Trigonal In3GaTe2Se2 from first principles

The starting structure is that of InSe (R3m), with 1/4 of the In replaced by Ga and 1/2 of the Se replaced by Te in one ordered arrangement.

The geometry is from HSE06+D3 (VASP, 450 eV cutoff) under symmetry constraints. Values from r2SCAN+D3(BJ) (VASP) and the machine-learned potential PET-OMat-S+D3(BJ) follow a separate relaxation.

Computing times, on virtual CPUs of a shared Intel Xeon server
Method | k-points | One run
HSE06+D3 (VASP) | 3×3×3 | 5 min on 12 CPUs
r2SCAN+D3(BJ) (VASP) | 6×6×6 | 3.2 min on 2 CPUs
SCAN (VASP) | 6×6×6 | 41 min on 1 CPU
HLE17 (VASP) | 6×6×6 | 26 min on 1 CPU
PET-OMat-S+D3(BJ) | n/a | under 1 s on 1 CPU
One run is the wall time to compute the 8-atom cell from scratch, at fixed geometry with those k-points, plus any analysis of its bands, orbitals and charges, which differs between methods. Semilocal runs correct the energies, forces and stresses of HSE06+D3 (VASP) for a coarse k-mesh, and a single run's time leaves them out.

Spin-orbit coupling is left out of the properties listed below, though the crystal holds Te. HSE06+D3 (VASP): In tests on layered crystals, this functional mostly had a layer's own lattice within 1%, but put the layers 2 to 3% too far apart. The HSE06+D3 k-mesh is coarse, which can put its gap about 0.1 eV off.

The crystal is trigonal (R3m). Its primitive cell in JSON:
{"lattice_angstrom": [[-4.1122, 0.0, 0.0], [-2.0561, -3.5612, 0.0], [0.0, 2.3742, 17.4712]], "species": ["Ga", "Se", "Se", "In", "In", "In", "Te", "Te"], "fractional": [[0.9454, 0.1091, 0.1637], [0.6852, 0.6296, 0.9444], [0.593, 0.814, 0.2211], [0.9957, 0.0086, 0.0129], [0.446, 0.1081, 0.6621], [0.4989, 0.0023, 0.5034], [0.1937, 0.6126, 0.419], [0.0845, 0.831, 0.7465]]}

Property | Method and value
Band gap (eV) | HSE06+D3 gives 0.63, r2SCAN+D3(BJ) gives 0.28
Formation energy (eV/atom) | r2SCAN+D3(BJ) gives −0.500, PET-OMat-S+D3(BJ) gives −0.357
Volume per atom (Å³) | HSE06+D3 gives 31.98, r2SCAN+D3(BJ) gives 31.29, PET-OMat-S+D3(BJ) gives 30.81
Bulk modulus (GPa) | PET-OMat-S+D3(BJ) gives 27

In HSE06+D3 the gap is direct; the valence edge is mainly Te p and Se p; the conduction edge is mainly Ga s, Se p and In s.

At 0 K, PET-OMat-S+D3(BJ) finds no imaginary vibration in a supercell of 32 atoms.